Relaxed structures: Ga7P2As5

In Ga7P2As5, every P atom was replaced by N or Sb. Each began in the structure of Ga7P2As5, and the atoms and the lattice relaxed within its symmetry.

Ga7P2As5 (R3m), relaxed in LDA (SIESTA):
{"group": "R3m", "cell": {"a": 3.942, "c": 67.595}, "sites": [["As", "3a", 0, 0, 0.2865], ["As", "3a", 0, 0, 0.429], ["As", "3a", 0, 0, 0.5714], ["As", "3a", 0, 0, 0.7139], ["As", "3a", 0, 0, 0.8564], ["Ga", "3a", 0, 0, 0.0349], ["Ga", "3a", 0, 0, 0.1774], ["Ga", "3a", 0, 0, 0.3226], ["Ga", "3a", 0, 0, 0.4651], ["Ga", "3a", 0, 0, 0.6075], ["Ga", "3a", 0, 0, 0.75], ["Ga", "3a", 0, 0, 0.8925], ["P", "3a", 0, 0, 0.0002], ["P", "3a", 0, 0, 0.1426]]}

Ga7N2As5 (R3m), unstable to distortion according to a learned potential, relaxed in LDA (SIESTA):
{"group": "R3m", "cell": {"a": 3.776, "c": 65.025}, "sites": [["As", "3a", 0, 0, 0.2897], ["As", "3a", 0, 0, 0.4306], ["As", "3a", 0, 0, 0.5717], ["As", "3a", 0, 0, 0.7127], ["As", "3a", 0, 0, 0.8536], ["Ga", "3a", 0, 0, 0.0312], ["Ga", "3a", 0, 0, 0.1721], ["Ga", "3a", 0, 0, 0.3273], ["Ga", "3a", 0, 0, 0.4681], ["Ga", "3a", 0, 0, 0.609], ["Ga", "3a", 0, 0, 0.7498], ["Ga", "3a", 0, 0, 0.8906], ["N", "3a", 0, 0, 0.0014], ["N", "3a", 0, 0, 0.1423]]}

Ga7Sb2As5 (R3m), relaxed in LDA (SIESTA):
{"group": "R3m", "cell": {"a": 4.08, "c": 69.951}, "sites": [["As", "3a", 0, 0, 0.1413], ["As", "3a", 0, 0, 0.2849], ["As", "3a", 0, 0, 0.4286], ["As", "3a", 0, 0, 0.5722], ["As", "3a", 0, 0, 0.7159], ["Ga", "3a", 0, 0, 0.1063], ["Ga", "3a", 0, 0, 0.2499], ["Ga", "3a", 0, 0, 0.3936], ["Ga", "3a", 0, 0, 0.5374], ["Ga", "3a", 0, 0, 0.6811], ["Ga", "3a", 0, 0, 0.8191], ["Ga", "3a", 0, 0, 0.9627], ["Sb", "3a", 0, 0, 0.0003], ["Sb", "3a", 0, 0, 0.8566]]}
